Crystal record: V3Al9Sn (P63/mmc)

The starting structure is that of Cr3Al9Si (P63/mmc), with Cr replaced by V, and Si replaced by Sn.

VASP relaxed the atoms and the lattice in PBE, with PBE PAW potentials (Al, V_pv, Sn_d), a 520 eV cutoff, Gaussian smearing of 0.1 eV and 4×4×3 k-points along the computed cell's own vectors. The spins are collinear and spin–orbit coupling is left out, so no moment has an orbital part. An atom's moment is the part within a sphere round it, so the atoms' moments needn't add up to the cell's.

Computing times, on virtual CPUs of a shared Intel Xeon server
Method | k-points | Work | Runs | Total CPU time
PBE (VASP) | 4×4×3 | 1 cell of 26 atoms, relaxed | 5 | 1.9 h
A total includes any relaxation, mostly from another method's geometry, and further runs for band edges, spin states, other properties or references, whose cells and meshes can differ.

The PBE formation energy is against the pure elements, each relaxed by the same method, and has no fitted corrections. In a test on known compounds, such values lay typically 0.05 eV per atom from measured enthalpies, and over 0.18 in one case of ten. It doesn't show whether the crystal is stable against other compounds.

The crystal is hexagonal, P63/mmc (No. 194), with a = 7.785 Å, c = 8.261 Å. These and the sites are of the conventional cell, and the computed one has 26 atoms.

Element | Site | Position | Spin moment in PBE (μB)
Al | 6h | 0.0894, 0.5447, 1/4 | 0.00
Al | 12k | 0.4154, 0.2077, 0.0632 | 0.00
V | 6h | 0.1195, 0.2391, 1/4 | 0.00
Sn | 2a | 0, 0, 0 | 0.00

Property | Method and value
Net spin moment of the 26-atom cell | PBE gives 0.00 μB
Formation energy | PBE gives −0.044 eV/atom
Volume | PBE gives 16.68 Å³ per atom

In PBE the state given has no atom with a moment of 0.1 μB or more, and no gap or one of under 0.1 eV. Its spins started with sizes of 2.5 μB on V. The crystal was first relaxed from a start with parallel spins, and two other patterns of signs were then tried at that geometry. Both ended with much the same moments as the first. An order that wasn't tried may lie lower. The relaxation kept the symmetry of the atoms and their starting spins. Any distortions of under 0.02 Å were then averaged out.